Computed properties of TaMnPt2 (I4/mmm)

The starting structure is a calculated one from the Alexandria database (agm003186618).

The geometry is from PBEsol (VASP, 500 eV cutoff) under symmetry constraints. Values from the machine-learned potential PET-OMat-S follow a separate relaxation.

Computing times, on virtual CPUs of a shared AMD EPYC server
Method | k-points | One run
PBEsol (VASP) | 14×14×14 | not given
r2SCAN (Quantum ESPRESSO) | 14×14×14 | 16 min on 16 CPUs
RPA@PBEsol (VASP) | n/a | not given
PET-OMat-S | n/a | under 1 s on 1 CPU
PBEsol+DMFT (w2dynamics) | 16×16×16 | not given
One run is the wall time to compute the 4-atom cell from scratch, at fixed geometry with those k-points, plus any analysis of its bands, orbitals and charges, which differs between methods. The RPA's time for a cell covers about twenty starts of its program, on the primitive cell and several k-meshes, which count as one run. DMFT's k-points and times are for primitive cells, which can have fewer atoms, and one run covers its bands and all the iterations of its loop.

The formation energy's elemental references include antiferromagnetic fcc Mn. The anisotropy is the energy with the spins across an axis, as a mean over such directions, less that with them along it. Here that axis is the crystal's main axis of symmetry. It is the spin-orbit part alone, with no dipolar or shape energy, for a perfectly ordered crystal at 0 K, from the magnetic force theorem on a finer k-mesh than the one listed (in the first method, 23×23×23). In tests on 17 metals, PBEsol gave the measured sign for 16, but came within a factor of two for only 10. Bulk TaMnPt2 was computed with parallel spins. At its relaxed geometry under PBEsol, the lower of two antiparallel starts ends within 15 meV per magnetic atom, so the true order is left open.

Method | Formation energy (eV/atom) | Spin moment per atom (μB) | Volume per atom (Å³) | Magnetocrystalline anisotropy (positive for an easy axis), in meV/atom
PBEsol | −0.579 | 0.67 | 14.70 | −0.902
PET-OMat-S | −0.593 | n/a | 15.26 | n/a

It has no band gap in PBEsol, and the states at the Fermi level are mainly Mn d and Pt d. LDA in the program GPAW disagrees on the magnetocrystalline anisotropy (positive for an easy axis), giving −0.595 meV/atom. Dynamical mean-field theory (PBEsol+DMFT in w2dynamics; U = 6 eV and J = 0.76 eV on Mn d) describes the paramagnet at 600 K. Such results depend on U and J. The paramagnet is a bad metal, in which d electrons of Mn scatter too strongly to form quasiparticles, so it has no mass enhancement. It has unscreened d moments of up to 2.9 μB.

At 0 K, PET-OMat-S finds no imaginary vibration in a supercell of 32 atoms. The RPA's numerical error is about 5 meV per atom in a crystal with a clear gap and 15 in one without (40 in a magnetic metal), or at times three times that, so it doesn't resolve smaller differences. Its formation energies count from magnetic elements whose own energies can be 0.1 to 0.2 eV per atom off. In RPA@PBEsol (VASP), at the PBEsol geometry and so with some strain energy, this crystal's formation energy from the elements is −0.650 eV/atom.

The crystal is tetragonal (I4/mmm). Its primitive cell in extended XYZ format, in Å:
4
Lattice="-1.9303 1.9303 3.9441 1.9303 -1.9303 3.9441 1.9303 1.9303 -3.9441" pbc="T T T"
Mn 0 0 3.944
Ta 0 0 0
Pt 0 1.93 1.972
Pt 1.93 0 1.972